Relaxed structures: CrNiP

Films of CrNiP with (001) faces were cut to different thicknesses. Each has the bulk's composition, and bare surfaces. The in-plane lattice was held at the bulk's, and all atoms relaxed.

The (001) surface of CrNiP (Pnma), 6.7 Å film, spin-polarized, not the ground state, relaxed in PBEsol:
12
Lattice="5.6068 0 0 0 3.4978 0 0 0 18.6049" pbc="T T F"
Cr 0.116 0.874 6.586
P 4.175 2.623 6.726
Ni 2.014 2.623 7.251
Ni 3.609 0.874 8.024
P 1.454 0.874 8.494
Cr 5.453 2.623 8.771
Cr 2.65 2.623 9.834
P 4.258 0.874 10.111
Ni 0.805 0.874 10.581
Ni 4.817 2.623 11.354
P 1.371 2.623 11.879
Cr 2.919 0.874 12.019

The (001) surface of CrNiP (Pnma), 6.7 Å film, spin-polarized, not the ground state, relaxed in r2SCAN (doubtful):
12
Lattice="5.9429 0 0 0 3.5187 0 0 0 18.6049" pbc="T T F"
Cr 0.079 0.88 6.467
P 4.369 2.639 6.741
Ni 2.192 2.639 7.286
Ni 3.841 0.88 8.071
P 1.561 0.88 8.42
Cr 5.787 2.639 8.753
Cr 2.816 2.639 9.852
P 4.532 0.88 10.185
Ni 0.869 0.88 10.534
Ni 5.163 2.639 11.319
P 1.398 2.639 11.864
Cr 3.05 0.88 12.138

The (001) surface of CrNiP (Pnma), 10.0 Å film, spin-polarized, not the ground state, relaxed in PBEsol (doubtful):
18
Lattice="5.6068 0 0 0 3.4978 0 0 0 21.9485" pbc="T T F"
Cr 0.056 0.874 6.598
P 4.121 2.623 6.678
Ni 1.976 2.623 7.229
Ni 3.573 0.874 8.024
P 1.427 0.874 8.478
Cr 5.409 2.623 8.714
Cr 2.652 2.623 9.815
P 4.229 0.874 10.119
Ni 0.8 0.874 10.561
Ni 4.807 2.623 11.388
P 1.378 2.623 11.83
Cr 2.955 0.874 12.134
Cr 0.198 0.874 13.235
P 4.179 2.623 13.47
Ni 2.034 2.623 13.924
Ni 3.631 0.874 14.72
P 1.486 0.874 15.271
Cr 5.551 2.623 15.351

The (001) surface of CrNiP (Pnma), 10.0 Å film, spin-polarized, not the ground state, relaxed in r2SCAN (doubtful):
18
Lattice="5.9429 0 0 0 3.5187 0 0 0 21.9485" pbc="T T F"
Cr 0.033 0.88 6.439
P 4.318 2.639 6.7
Ni 2.135 2.639 7.268
Ni 3.785 0.88 8.024
P 1.514 0.88 8.404
Cr 5.705 2.639 8.739
Cr 2.808 2.639 9.819
P 4.5 0.88 10.134
Ni 0.814 0.88 10.518
Ni 5.128 2.639 11.43
P 1.443 2.639 11.815
Cr 3.135 0.88 12.129
Cr 0.237 0.88 13.209
P 4.429 2.639 13.544
Ni 2.158 2.639 13.925
Ni 3.807 0.88 14.68
P 1.624 0.88 15.249
Cr 5.909 2.639 15.509
